Magnetic moments of Y3Co6Sn5 (Immm)

The starting structure is Materials Project mp-1207776.

VASP relaxed the atoms and the lattice in PBE, with PBE PAW potentials (Co, Y_sv, Sn_d), a 520 eV cutoff, Gaussian smearing of 0.1 eV and 7×7×7 k-points along the computed cell's own vectors. The spins are collinear and spin–orbit coupling is left out, so no moment has an orbital part. An atom's moment is the part within a sphere round it, so the atoms' moments needn't add up to the cell's. In a test, such moments on V to Ni lay typically 0.2 to 0.4 μB from measured ordered moments. In a test, a search of spin orders like the one below ended with antiparallel spins for three in four known antiferromagnets, and with parallel ones for seven in eight ferromagnets.

Computing times, on virtual CPUs of a shared Intel Xeon server
Method | k-points | Work | Runs | Total CPU time
PBE (VASP) | 7×7×7 | 1 cell of 14 atoms, relaxed | 9 | 49 h
A total includes any relaxation, mostly from another method's geometry, and further runs for band edges, spin states, other properties or references, whose cells and meshes can differ.

The PBE formation energy is against the pure elements, each relaxed by the same method, and has no fitted corrections. In a test on known compounds, such values lay typically 0.05 eV per atom from measured enthalpies, and over 0.18 in one case of ten. It doesn't show whether the crystal is stable against other compounds.

The crystal is orthorhombic (Immm). Its 14-atom cell in fractional coordinates:
a, b, c = 4.298, 8.158, 8.158 Å; α, β, γ = 81.28°, 74.73°, 105.27°
Co 0.1994 0.6994 0.3006
Co 0.8006 0.3006 0.6994
Co 0.2739 0.3809 0.8331
Co 0.7261 0.6191 0.1669
Co 0.7261 0.8331 0.3809
Co 0.2739 0.1669 0.6191
Y 0 0 0
Y 0 0.3171 0.3171
Y 0 0.6829 0.6829
Sn 0.3416 0.6639 0.9808
Sn 0.6584 0.3361 0.0192
Sn 0.6584 0.9808 0.6639
Sn 0.3416 0.0192 0.3361
Sn 0.5 0.5 0.5

Spin moments in μB, in the same order of atoms:
PBE: 1.37 −1.37 −0.63 0.63 0.63 −0.63 0.00 0.00 0.00 0.00 0.00 0.00 0.00 0.00

Net spin moment of the 14-atom cell: PBE gives 0.00 μB
Formation energy: PBE gives −0.354 eV/atom
Volume: PBE gives 18.47 Å³ per atom

In PBE the state given has antiparallel spins that cancel, and no gap or one of under 0.1 eV. Its spins started with sizes of 2.5 μB on Co. The crystal was first relaxed from a start with parallel spins, and two other patterns of signs were then tried at that geometry. The lower lay 14 meV per atom of Co below the first state, so it was relaxed in its turn and is the one given. The first had parallel spins, with a net moment of 4.54 μB for this cell. An order that wasn't tried may lie lower. The relaxation kept the symmetry of the atoms and their starting spins. Any distortions of under 0.02 Å were then averaged out.